MgPb2ZnS4 (I-4)

MgPb2ZnS4 was modelled from MgPb2ZnTe4 (I-4; itself made from MgCdTe2 by substitution) by replacing Te by S.

VASP relaxed the cell in PBEsol, with PBE PAW potentials (Mg, S, Zn, Pb_d), a 450 eV cutoff, Gaussian smearing of 0.02 eV. A copy was also relaxed with the hybrid HSE06 (VASP) and the machine-learned potential PET-OMat-S.

Computing times, on virtual CPUs of a shared Intel Xeon server
Method | k-points | One run
PBEsol (VASP) | 5×5×5 | 1.7 min on 1 CPU
HSE06 (VASP) | 3×3×3 | 2.7 min on 16 CPUs
PET-OMat-S | n/a | under 1 s on 1 CPU
One run is the wall time to compute the 8-atom cell from scratch, at fixed geometry with those k-points, plus any analysis of its bands, orbitals and charges, which differs between methods. Semilocal runs correct the energies, forces and stresses of HSE06 (VASP) for a coarse k-mesh, and a single run's time leaves them out.

A machine-learned potential finds that this structure, once disturbed, distorts and gains at least 31 meV per atom. Spin-orbit coupling is left out of the properties listed below, though the crystal holds Pb. The formation energy's elemental references include the S8 molecule. The HSE06 k-mesh is coarse, which can put its gap about 0.05 eV off.

data_MgPb2ZnS4
_symmetry_space_group_name_H-M 'I-4'
_symmetry_Int_Tables_number 82
_cell_length_a 6.278
_cell_length_b 6.278
_cell_length_c 10.779
_cell_angle_alpha 90
_cell_angle_beta 90
_cell_angle_gamma 90
loop_
_atom_site_label
_atom_site_fract_x
_atom_site_fract_y
_atom_site_fract_z
Mg1 0 0 0
Zn1 0 0.5 0.25
S1 0.2421 0.3096 0.3714
Pb1 0.5 0 0.25
Pb2 0 0 0.5

Property | PBEsol | HSE06 | PET-OMat-S
Band gap (eV) | 0.97 | 1.75 | n/a
Formation energy (eV/atom) | −0.663 | −0.745 | −0.705
Volume per atom (Å³) | 26.55 | 27.40 | 28.03
Harmonic-mean electron mass (m_e) | 0.482 | 0.483 | n/a
Harmonic-mean hole mass (m_e) | 0.76 | 0.72 | n/a

In PBEsol the gap is indirect; the valence edge is mainly S p. r2SCAN in the program GPAW has no result, as it relaxes the crystal to another structure. The hybrid DD-r2SCANH in the program VASP has no result, as it needs a permittivity, and no sound one was reached.

At 0 K, PET-OMat-S finds it unstable against strain.